Computed properties of ScMnC2 (R-3m)

ScMnC2 was built from ScTiC2 (R-3m; itself made from TiN by substitution) by replacing Ti by Mn.

We optimised the atoms and lattice with plane-wave PBEsol in VASP, keeping the symmetry. For comparison we relaxed it with the machine-learned potential SevenNet-0.

Computing times, on virtual CPUs of a shared server
Method | k-points | One run
PBEsol (VASP) | 14×14×14 | 4.8 min on 2 CPUs
SevenNet-0 | n/a | under 1 s on 1 CPU
One run is the wall time to compute the 4-atom cell from scratch, at fixed geometry with those k-points, plus any analysis of its bands, orbitals and charges, which differs between methods.

A machine-learned potential finds that this structure, once disturbed, distorts and gains at least 16 meV per atom. The density of states is a broadened average over interpolated bands, and can be 20% or more from the value at the Fermi level itself. The formation energy's elemental references include diamond-cubic C and antiferromagnetic fcc Mn. The Fermi velocity is from interpolated bands, which at times puts it 10 to 20% too low. Bulk ScMnC2 was computed with parallel spins. At its relaxed geometry under PBEsol, the lower of two antiparallel starts ends about 25 meV per magnetic atom higher, and no other order was tried.

Property | PBEsol | SevenNet-0
Formation energy (eV/atom) | −0.156 | −0.254
Spin moment per atom (μB) | 0.45 | n/a
Volume per atom (Å³) | 9.86 | 9.79
Bulk modulus (GPa) | n/a | 208
Density of states at E_F (states/eV per atom) | 0.49 | n/a
Mean Fermi velocity (10⁵ m/s) | 3.6 | n/a

It has no band gap in PBEsol.

At 0 K, SevenNet-0 finds no imaginary vibration in a supercell of 32 atoms.

The crystal is trigonal (R-3m). Its primitive cell in JSON:
{"lattice_angstrom": [[0.0, -1.5205, 2.6335], [0.0, -1.5205, -2.6335], [4.9248, 1.5205, -0.8778]], "species": ["C", "C", "Sc", "Mn"], "fractional": [[0.4752, 0.7376, 0.2128], [0.5248, 0.2624, 0.7872], [0.0, 0.5, 0.5], [0.0, 0.0, 0.0]]}